Relaxed structures: Sc4InAlN6

The amount of Cd in Sc4InAlN6 was varied, by putting it in place of one Sc atom (site 4 of 4) in cells of 24 and 12 atoms. In each cell the atoms and the lattice relaxed.

Cd substituting for Sc (site 4 of 4) in Sc4InAlN6 (Cm), 12.5% Cd, relaxed in PBEsol (GPAW):
24
Lattice="1.7536 3.1624 -5.116 1.746 -3.1602 -5.1172 -8.2024 1.5708 -0.0362" pbc="T T T"
In 0.482 0.003 -9.382
N -1.149 1.576 -8.949
N -4.212 1.573 -8.169
Al -5.556 -0.017 -7.696
Al -5.564 3.154 -7.694
N 1.235 0.012 -7.232
Sc -0.396 1.578 -6.836
N -1.831 -0.065 -6.495
Cd -3.447 1.577 -6.014
N -5.019 -0.085 -5.623
N -5.009 3.228 -5.623
Sc -6.423 1.572 -5.167
Sc 1.729 3.161 -5.106
N 0.311 -1.567 -4.618
N 0.3 1.565 -4.642
In -1.275 -0.007 -4.271
N -2.835 1.577 -3.765
Sc -4.348 -0.004 -3.423
Sc -4.342 3.154 -3.424
N -5.882 1.579 -2.997
N -0.521 -0.015 -2.136
Sc -2.1 1.582 -1.739
N -3.571 0.064 -1.38
Sc -5.207 1.575 -0.886

Cd substituting for Sc (site 4 of 4) in Sc4InAlN6 (Cm), 25% Cd, relaxed in PBEsol (GPAW):
12
Lattice="0 -3.1934 0 -1.7481 0 5.0967 -8.2594 -1.5967 -0.0579" pbc="T T T"
N -1.448 -1.597 0.496
In -3.04 -3.193 0.837
N -4.641 -1.597 1.338
Sc -6.123 -3.193 1.685
N -7.731 -1.597 2.029
Al -9.117 -3.193 2.507
N -2.281 -3.193 2.968
Sc -3.881 -1.597 3.372
N -5.276 -3.193 3.718
Cd -6.99 -1.597 4.191
N -8.643 -3.193 4.547
Sc -1.748 0 5.094
